Relaxed structures: Ca2Ir4ZnSi3

In Ca2Ir4ZnSi3, one Si atom in 9 (4-fold site) was replaced by Al or As. All runs used one cell of 30 atoms, in which the atoms and the lattice relaxed.

Al substituting for Si (4-fold site) in Ca2Ir4ZnSi3 (P-4m2), 1 in 9, relaxed in r2SCAN (VASP):
{"group": "C222", "cell": {"a": 5.827, "b": 17.49, "c": 10.031}, "sites": [["Al", "2d", 0, 0, 0.5], ["Ca", "4k", 0.25, 0.25, 0.7491], ["Ca", "8l", 0.2468, 0.0834, 0.2497], ["Ir", "2a", 0, 0, 0], ["Ir", "2b", 0, 0.5, 0], ["Ir", "4g", 0, 0.1669, 0], ["Ir", "4g", 0, 0.333, 0], ["Ir", "4k", 0.25, 0.25, 0.3632], ["Ir", "8l", 0.2379, 0.4136, 0.6413], ["Si", "4h", 0, 0.3315, 0.5], ["Si", "4k", 0.25, 0.25, 0.1253], ["Si", "8l", 0.2494, 0.4165, 0.8769], ["Zn", "2c", 0, 0.5, 0.5], ["Zn", "4h", 0, 0.1642, 0.5]]}

Al substituting for Si (4-fold site) in Ca2Ir4ZnSi3 (P-4m2), 1 in 9, relaxed in PBEsol (VASP):
{"group": "C222", "cell": {"a": 5.79, "b": 17.38, "c": 10.025}, "sites": [["Al", "2d", 0, 0, 0.5], ["Ca", "4k", 0.25, 0.25, 0.7489], ["Ca", "8l", 0.2466, 0.0833, 0.2495], ["Ir", "2a", 0, 0, 0], ["Ir", "2b", 0, 0.5, 0], ["Ir", "4g", 0, 0.167, 0], ["Ir", "4g", 0, 0.3329, 0], ["Ir", "4k", 0.25, 0.25, 0.3632], ["Ir", "8l", 0.2375, 0.4136, 0.6417], ["Si", "4h", 0, 0.3315, 0.5], ["Si", "4k", 0.25, 0.25, 0.1262], ["Si", "8l", 0.2494, 0.4164, 0.8763], ["Zn", "2c", 0, 0.5, 0.5], ["Zn", "4h", 0, 0.164, 0.5]]}

As substituting for Si (4-fold site) in Ca2Ir4ZnSi3 (P-4m2), 1 in 9, relaxed in r2SCAN (VASP):
{"group": "C222", "cell": {"a": 5.859, "b": 17.586, "c": 9.924}, "sites": [["As", "2d", 0, 0, 0.5], ["Ca", "4k", 0.25, 0.25, 0.7508], ["Ca", "8l", 0.2482, 0.083, 0.2523], ["Ir", "2a", 0, 0, 0], ["Ir", "2b", 0, 0.5, 0], ["Ir", "4g", 0, 0.1663, 0], ["Ir", "4g", 0, 0.3334, 0], ["Ir", "4k", 0.25, 0.25, 0.3623], ["Ir", "8l", 0.2418, 0.4134, 0.6367], ["Si", "4h", 0, 0.3315, 0.5], ["Si", "4k", 0.25, 0.25, 0.123], ["Si", "8l", 0.2485, 0.4165, 0.8746], ["Zn", "2c", 0, 0.5, 0.5], ["Zn", "4h", 0, 0.1684, 0.5]]}

As substituting for Si (4-fold site) in Ca2Ir4ZnSi3 (P-4m2), 1 in 9, relaxed in PBEsol (VASP):
{"group": "C222", "cell": {"a": 5.822, "b": 17.472, "c": 9.921}, "sites": [["As", "2d", 0, 0, 0.5], ["Ca", "4k", 0.25, 0.25, 0.7507], ["Ca", "8l", 0.2488, 0.0831, 0.252], ["Ir", "2a", 0, 0, 0], ["Ir", "2b", 0, 0.5, 0], ["Ir", "4g", 0, 0.1663, 0], ["Ir", "4g", 0, 0.3334, 0], ["Ir", "4k", 0.25, 0.25, 0.362], ["Ir", "8l", 0.2426, 0.4137, 0.6369], ["Si", "4h", 0, 0.3316, 0.5], ["Si", "4k", 0.25, 0.25, 0.1238], ["Si", "8l", 0.2487, 0.4165, 0.874], ["Zn", "2c", 0, 0.5, 0.5], ["Zn", "4h", 0, 0.1683, 0.5]]}
